Relaxed structures: NbMoSi

Films of NbMoSi with (10-10) faces were cut to different thicknesses. Each has the bulk's composition, and bare surfaces. Indices refer to the conventional cell of the ordered crystal (P-62m). The in-plane lattice was held at the bulk's, and all atoms relaxed.

NbMoSi (P-62m), relaxed in r2SCAN:
{"group": "P-62m", "cell": {"a": 6.919, "c": 3.336}, "sites": [["Mo", "3g", 0, 0.7415, 0.5], ["Nb", "3f", 0, 0.4032, 0], ["Si", "1a", 0, 0, 0], ["Si", "2d", "1/3", "2/3", 0.5]]}

NbMoSi (P-62m), relaxed in PBEsol:
{"group": "P-62m", "cell": {"a": 6.89, "c": 3.31}, "sites": [["Mo", "3g", 0, 0.7411, 0.5], ["Nb", "3f", 0, 0.4025, 0], ["Si", "1a", 0, 0, 0], ["Si", "2d", "1/3", "2/3", 0.5]]}

NbMoSi (P-62m), relaxed in r2SCAN+SOC:
{"group": "P-62m", "cell": {"a": 6.918, "c": 3.337}, "sites": [["Mo", "3g", 0, 0.7415, 0.5], ["Nb", "3f", 0, 0.4032, 0], ["Si", "1a", 0, 0, 0], ["Si", "2d", "1/3", "2/3", 0.5]]}

The (10-10) surface of NbMoSi (P-62m), 6.0 Å film, relaxed in r2SCAN:
9
Lattice="6.9193 0 0 0 3.3355 0 0 0 17.8027" pbc="T T F"
Nb 2.082 0 6.713
Si 6.893 1.668 6.867
Mo 4.282 1.668 7.303
Si 3.57 0 8.901
Nb 6.299 0 8.901
Mo 1.672 1.668 8.901
Mo 4.282 1.668 10.5
Si 6.893 1.668 10.935
Nb 2.082 0 11.09

The (10-10) surface of NbMoSi (P-62m), 6.0 Å film, relaxed in PBEsol:
9
Lattice="6.8897 0 0 0 3.3096 0 0 0 17.8027" pbc="T T F"
Nb 2.081 0 6.726
Si 6.861 1.655 6.87
Mo 4.272 1.655 7.314
Si 3.548 0 8.901
Nb 6.261 0 8.901
Mo 1.657 1.655 8.901
Mo 4.272 1.655 10.488
Si 6.861 1.655 10.933
Nb 2.081 0 11.076

The (10-10) surface of NbMoSi (P-62m), 6.0 Å film, relaxed in r2SCAN+SOC:
9
Lattice="6.9184 0 0 0 3.3369 0 0 0 17.8027" pbc="T T F"
Nb 2.081 0 6.713
Si 6.892 1.668 6.868
Mo 4.282 1.668 7.303
Si 3.57 0 8.901
Nb 6.298 0 8.901
Mo 1.673 1.668 8.901
Mo 4.282 1.668 10.5
Si 6.892 1.668 10.935
Nb 2.081 0 11.09

The (10-10) surface of NbMoSi (P-62m), 11.9 Å film, relaxed in r2SCAN:
18
Lattice="6.9193 0 0 0 3.3355 0 0 0 23.7687" pbc="T T F"
Nb 2.018 0 6.709
Si 6.852 1.668 6.886
Mo 4.248 1.668 7.26
Si 3.537 0 8.874
Mo 1.683 1.668 8.893
Nb 6.287 0 8.958
Mo 4.384 1.668 10.429
Si 0.029 1.668 10.908
Nb 2.099 0 11.299
Nb 5.558 0 12.47
Si 3.488 1.668 12.861
Mo 0.924 1.668 13.34
Nb 2.827 0 14.81
Si 0.077 0 14.895
Mo 5.143 1.668 14.875
Mo 0.789 1.668 16.509
Si 3.393 1.668 16.883
Nb 5.478 0 17.059

The (10-10) surface of NbMoSi (P-62m), 11.9 Å film, relaxed in PBEsol:
18
Lattice="6.8897 0 0 0 3.3096 0 0 0 23.7687" pbc="T T F"
Nb 2.022 0 6.735
Si 6.824 1.655 6.9
Mo 4.235 1.655 7.283
Si 3.518 0 8.893
Mo 1.671 1.655 8.905
Nb 6.254 0 8.963
Mo 4.364 1.655 10.439
Si 0.026 1.655 10.911
Nb 2.09 0 11.295
Nb 5.535 0 12.474
Si 3.471 1.655 12.858
Mo 0.92 1.655 13.33
Nb 2.809 0 14.806
Si 0.073 0 14.875
Mo 5.116 1.655 14.863
Mo 0.791 1.655 16.486
Si 3.379 1.655 16.869
Nb 5.467 0 17.034

The (10-10) surface of NbMoSi (P-62m), 11.9 Å film, relaxed in r2SCAN+SOC:
18
Lattice="6.9184 0 0 0 3.3369 0 0 0 23.7687" pbc="T T F"
Nb 2.018 0 6.71
Si 6.852 1.668 6.886
Mo 4.249 1.668 7.26
Si 3.536 0 8.874
Mo 1.684 1.668 8.893
Nb 6.286 0 8.958
Mo 4.382 1.668 10.429
Si 0.028 1.668 10.908
Nb 2.098 0 11.298
Nb 5.557 0 12.47
Si 3.487 1.668 12.861
Mo 0.923 1.668 13.34
Nb 2.827 0 14.81
Si 0.077 0 14.895
Mo 5.143 1.668 14.875
Mo 0.79 1.668 16.508
Si 3.393 1.668 16.883
Nb 5.477 0 17.059

The (10-10) surface of NbMoSi (P-62m), 17.9 Å film, relaxed in r2SCAN:
27
Lattice="6.9193 0 0 0 3.3355 0 0 0 29.7346" pbc="T T F"
Nb 2.008 0 6.694
Si 6.842 1.668 6.872
Mo 4.237 1.668 7.246
Si 3.526 0 8.858
Nb 6.275 0 8.944
Mo 1.672 1.668 8.881
Mo 4.367 1.668 10.418
Si 0.016 1.668 10.896
Nb 2.098 0 11.286
Nb 5.535 0 12.454
Si 3.482 1.668 12.873
Mo 0.922 1.668 13.32
Si 0.024 0 14.867
Nb 2.81 0 14.867
Mo 5.154 1.668 14.867
Mo 0.922 1.668 16.415
Si 3.482 1.668 16.862
Nb 5.535 0 17.281
Nb 2.098 0 18.448
Si 0.016 1.668 18.839
Mo 4.367 1.668 19.316
Nb 6.275 0 20.791
Si 3.526 0 20.876
Mo 1.672 1.668 20.854
Mo 4.237 1.668 22.488
Si 6.842 1.668 22.863
Nb 2.008 0 23.04

The (10-10) surface of NbMoSi (P-62m), 17.9 Å film, relaxed in PBEsol:
27
Lattice="6.8897 0 0 0 3.3096 0 0 0 29.7346" pbc="T T F"
Nb 2.013 0 6.732
Si 6.814 1.655 6.9
Mo 4.226 1.655 7.282
Si 3.508 0 8.89
Mo 1.661 1.655 8.906
Nb 6.244 0 8.965
Mo 4.348 1.655 10.44
Si 0.015 1.655 10.913
Nb 2.089 0 11.297
Nb 5.511 0 12.469
Si 3.465 1.655 12.881
Mo 0.917 1.655 13.324
Si 0.023 0 14.867
Nb 2.792 0 14.867
Mo 5.128 1.655 14.867
Mo 0.917 1.655 16.411
Si 3.465 1.655 16.854
Nb 5.511 0 17.266
Nb 2.089 0 18.438
Si 0.015 1.655 18.822
Mo 4.348 1.655 19.295
Si 3.508 0 20.845
Nb 6.244 0 20.77
Mo 1.661 1.655 20.829
Mo 4.226 1.655 22.453
Si 6.814 1.655 22.834
Nb 2.013 0 23.002

The (10-10) surface of NbMoSi (P-62m), 17.9 Å film, relaxed in r2SCAN+SOC:
27
Lattice="6.9184 0 0 0 3.3369 0 0 0 29.7346" pbc="T T F"
Nb 2.008 0 6.695
Si 6.842 1.668 6.873
Mo 4.239 1.668 7.248
Si 3.526 0 8.858
Nb 6.275 0 8.945
Mo 1.673 1.668 8.882
Mo 4.365 1.668 10.418
Si 0.016 1.668 10.896
Nb 2.098 0 11.287
Nb 5.533 0 12.454
Si 3.481 1.668 12.873
Mo 0.921 1.668 13.32
Si 0.023 0 14.867
Nb 2.809 0 14.867
Mo 5.153 1.668 14.867
Mo 0.921 1.668 16.414
Si 3.481 1.668 16.862
Nb 5.533 0 17.281
Nb 2.098 0 18.448
Si 0.016 1.668 18.838
Mo 4.365 1.668 19.316
Nb 6.275 0 20.789
Si 3.526 0 20.876
Mo 1.673 1.668 20.853
Mo 4.239 1.668 22.487
Si 6.842 1.668 22.862
Nb 2.008 0 23.04
